Computed properties of ZrTi2NbN4 (Cmmm)

The starting structure is that of TiN (Fm-3m), with 1/4 of the Ti replaced by Zr and 1/4 of the Ti replaced by Nb in one ordered arrangement.

PBEsol: plane-wave DFT (GPAW), gave the structure
PET-MAD-S 1.6: machine-learned potential, relaxed for itself

Computing times, on virtual CPUs of a shared server
Method | k-points | One run
PBEsol (GPAW) | 8×8×13 | 3.4 min on 8 CPUs
TPSS (Quantum ESPRESSO) | 8×8×13 | not given
PET-MAD-S 1.6 | n/a | under 1 s on 1 CPU
One run is the wall time to compute the 8-atom cell from scratch, at fixed geometry with those k-points, plus any analysis of its bands, orbitals and charges, which differs between methods.

The density of states is a broadened average over interpolated bands, and can be 20% or more from the value at the Fermi level itself.

Formation energy (eV/atom): PBEsol gives −1.719, PET-MAD-S 1.6 gives −1.735
Volume per atom (Å³): PBEsol gives 10.28, PET-MAD-S 1.6 gives 10.59
Bulk modulus (GPa): PET-MAD-S 1.6 gives 242
Density of states at E_F (states/eV per atom): PBEsol gives 0.41

It has no band gap in PBEsol, and the states at the Fermi level are mainly Ti d and Nb d.

At 0 K, PET-MAD-S 1.6 finds it unstable, with imaginary vibration at the zone centre (down to 162i cm⁻¹).

The crystal is orthorhombic (Cmmm). Its primitive cell in POSCAR format:
ZrTi2NbN4
1.0
3.0752 -4.3432 0
3.0752 4.3432 0
0 0 3.0783
N Ti Zr Nb
4 2 1 1
Direct
0.2525 0.7475 0
0.7458 0.7458 0.5
0.2542 0.2542 0.5
0.7475 0.2525 0
0.5 0 0.5
0 0.5 0.5
0 0 0
0.5 0.5 0